Tetragonal Ag2CuNiIn8 from first principles

Ag2CuNiIn8 was derived from AgCuIn4 (I422; itself made from AgIn2 by substitution) by replacing 50% of the Cu by Ni in an ordered pattern.

We optimised the atoms and lattice with plane-wave PBEsol in Quantum ESPRESSO, keeping the symmetry. For comparison we relaxed it with the machine-learned potential SevenNet-l3i5.

Computing times, on virtual CPUs of a shared server
Method | k-points | One run
PBEsol (Quantum ESPRESSO) | 6×5×5 | 3.1 min on 8 CPUs
SevenNet-l3i5 | n/a | under 1 s on 1 CPU
One run is the wall time to compute the 12-atom cell from scratch, at fixed geometry with those k-points, plus any analysis of its bands, orbitals and charges, which differs between methods.

The density of states is a broadened average over interpolated bands, and can be 20% or more from the value at the Fermi level itself. The properties listed below are for a state with no moment on Ni.

The crystal is tetragonal, P422 (No. 89), with a = 6.665 Å, c = 5.436 Å. Its sites are Ni 1a (0, 0, 0); Cu 1d (1/2, 1/2, 1/2); Ag 1b (0, 0, 1/2), 1c (1/2, 1/2, 0); In 8p (0.337, 0.156, 0.245).

Method | Formation energy (eV/atom) | Volume per atom (Å³) | Bulk modulus (GPa) | Density of states within 0.4 eV of E_F (states/eV per atom)
PBEsol | −0.047 | 20.12 | n/a | 0.39
SevenNet-l3i5 | −0.047 | 21.41 | 57 | n/a

It has no band gap in PBEsol.

At 0 K, SevenNet-l3i5 finds no imaginary vibration at the zone centre.